Relaxed structures: AgCuSb

Biaxial strain was applied to AgCuSb in the (001) plane. Positive strain is tensile. Indices refer to the conventional cell of the ordered crystal (F-43m). The atoms and the rest of the lattice relaxed, so that the only stress is the imposed one.

AgCuSb (F-43m), relaxed in LAK (VASP):
{"group": "F-43m", "cell": {"a": 6.324}, "sites": [["Ag", "4c", 0.25, 0.25, 0.25], ["Cu", "4a", 0, 0, 0], ["Sb", "4d", 0.25, 0.25, 0.75]]}

AgCuSb (F-43m), -1.5% biaxial strain in the (001) plane, relaxed in r2SCAN (our DFT code):
{"group": "I-4m2", "cell": {"a": 4.289, "c": 6.291}, "sites": [["Ag", "2d", 0, 0.5, 0.75], ["Cu", "2a", 0, 0, 0], ["Sb", "2c", 0, 0.5, 0.25]]}

AgCuSb (F-43m), -1.5% biaxial strain in the (001) plane, relaxed in PBEsol (our DFT code):
{"group": "I-4m2", "cell": {"a": 4.25, "c": 6.235}, "sites": [["Ag", "2d", 0, 0.5, 0.75], ["Cu", "2a", 0, 0, 0], ["Sb", "2c", 0, 0.5, 0.25]]}

AgCuSb (F-43m), -1.5% biaxial strain in the (001) plane, relaxed in BEEF-vdW (VASP):
{"group": "I-4m2", "cell": {"a": 4.377, "c": 6.421}, "sites": [["Ag", "2d", 0, 0.5, 0.75], ["Cu", "2a", 0, 0, 0], ["Sb", "2c", 0, 0.5, 0.25]]}

AgCuSb (F-43m), -1.5% biaxial strain in the (001) plane, relaxed in LAK (VASP):
{"group": "I-4m2", "cell": {"a": 4.405, "c": 6.459}, "sites": [["Ag", "2d", 0, 0.5, 0.75], ["Cu", "2a", 0, 0, 0], ["Sb", "2c", 0, 0.5, 0.25]]}

AgCuSb (F-43m), -1.5% biaxial strain in the (001) plane, relaxed in HSE06 (our DFT code):
{"group": "I-4m2", "cell": {"a": 4.309, "c": 6.326}, "sites": [["Ag", "2d", 0, 0.5, 0.75], ["Cu", "2a", 0, 0, 0], ["Sb", "2c", 0, 0.5, 0.25]]}

AgCuSb (F-43m), -3% biaxial strain in the (001) plane, relaxed in r2SCAN (our DFT code):
{"group": "I-4m2", "cell": {"a": 4.224, "c": 6.437}, "sites": [["Ag", "2d", 0, 0.5, 0.75], ["Cu", "2a", 0, 0, 0], ["Sb", "2c", 0, 0.5, 0.25]]}

AgCuSb (F-43m), -3% biaxial strain in the (001) plane, relaxed in PBEsol (our DFT code):
{"group": "I-4m2", "cell": {"a": 4.186, "c": 6.382}, "sites": [["Ag", "2d", 0, 0.5, 0.75], ["Cu", "2a", 0, 0, 0], ["Sb", "2c", 0, 0.5, 0.25]]}

AgCuSb (F-43m), -3% biaxial strain in the (001) plane, relaxed in BEEF-vdW (VASP):
{"group": "I-4m2", "cell": {"a": 4.31, "c": 6.563}, "sites": [["Ag", "2d", 0, 0.5, 0.75], ["Cu", "2a", 0, 0, 0], ["Sb", "2c", 0, 0.5, 0.25]]}

AgCuSb (F-43m), -3% biaxial strain in the (001) plane, relaxed in LAK (VASP):
{"group": "I-4m2", "cell": {"a": 4.338, "c": 6.596}, "sites": [["Ag", "2d", 0, 0.5, 0.75], ["Cu", "2a", 0, 0, 0], ["Sb", "2c", 0, 0.5, 0.25]]}

AgCuSb (F-43m), -3% biaxial strain in the (001) plane, relaxed in HSE06 (our DFT code):
{"group": "I-4m2", "cell": {"a": 4.243, "c": 6.473}, "sites": [["Ag", "2d", 0, 0.5, 0.75], ["Cu", "2a", 0, 0, 0], ["Sb", "2c", 0, 0.5, 0.25]]}

AgCuSb (F-43m), -4.5% biaxial strain in the (001) plane, relaxed in r2SCAN (our DFT code):
{"group": "I-4m2", "cell": {"a": 4.159, "c": 6.587}, "sites": [["Ag", "2d", 0, 0.5, 0.75], ["Cu", "2a", 0, 0, 0], ["Sb", "2c", 0, 0.5, 0.25]]}

AgCuSb (F-43m), -4.5% biaxial strain in the (001) plane, relaxed in PBEsol (our DFT code):
{"group": "I-4m2", "cell": {"a": 4.121, "c": 6.534}, "sites": [["Ag", "2d", 0, 0.5, 0.75], ["Cu", "2a", 0, 0, 0], ["Sb", "2c", 0, 0.5, 0.25]]}

AgCuSb (F-43m), -4.5% biaxial strain in the (001) plane, relaxed in BEEF-vdW (VASP):
{"group": "I-4m2", "cell": {"a": 4.243, "c": 6.721}, "sites": [["Ag", "2d", 0, 0.5, 0.75], ["Cu", "2a", 0, 0, 0], ["Sb", "2c", 0, 0.5, 0.25]]}

AgCuSb (F-43m), -4.5% biaxial strain in the (001) plane, relaxed in LAK (VASP):
{"group": "I-4m2", "cell": {"a": 4.271, "c": 6.753}, "sites": [["Ag", "2d", 0, 0.5, 0.75], ["Cu", "2a", 0, 0, 0], ["Sb", "2c", 0, 0.5, 0.25]]}

AgCuSb (F-43m), -4.5% biaxial strain in the (001) plane, relaxed in HSE06 (our DFT code):
{"group": "I-4m2", "cell": {"a": 4.178, "c": 6.691}, "sites": [["Ag", "2d", 0, 0.5, 0.75], ["Cu", "2a", 0, 0, 0], ["Sb", "2c", 0, 0.5, 0.25]]}

AgCuSb (F-43m), -4.5% biaxial strain in the (001) plane, other dimensions held, relaxed in r2SCAN (our DFT code):
{"group": "I-4m2", "cell": {"a": 4.159, "c": 6.158}, "sites": [["Ag", "2d", 0, 0.5, 0.75], ["Cu", "2a", 0, 0, 0], ["Sb", "2c", 0, 0.5, 0.25]]}

AgCuSb (F-43m), -4.5% biaxial strain in the (001) plane, other dimensions held, relaxed in PBEsol (our DFT code):
{"group": "I-4m2", "cell": {"a": 4.121, "c": 6.103}, "sites": [["Ag", "2d", 0, 0.5, 0.75], ["Cu", "2a", 0, 0, 0], ["Sb", "2c", 0, 0.5, 0.25]]}

AgCuSb (F-43m), -4.5% biaxial strain in the (001) plane, other dimensions held, relaxed in BEEF-vdW (VASP):
{"group": "I-4m2", "cell": {"a": 4.243, "c": 6.284}, "sites": [["Ag", "2d", 0, 0.5, 0.75], ["Cu", "2a", 0, 0, 0], ["Sb", "2c", 0, 0.5, 0.25]]}

AgCuSb (F-43m), -4.5% biaxial strain in the (001) plane, other dimensions held, relaxed in LAK (VASP):
{"group": "I-4m2", "cell": {"a": 4.271, "c": 6.324}, "sites": [["Ag", "2d", 0, 0.5, 0.75], ["Cu", "2a", 0, 0, 0], ["Sb", "2c", 0, 0.5, 0.25]]}

AgCuSb (F-43m), -4.5% biaxial strain in the (001) plane, other dimensions held, relaxed in HSE06 (our DFT code):
{"group": "I-4m2", "cell": {"a": 4.178, "c": 6.186}, "sites": [["Ag", "2d", 0, 0.5, 0.75], ["Cu", "2a", 0, 0, 0], ["Sb", "2c", 0, 0.5, 0.25]]}
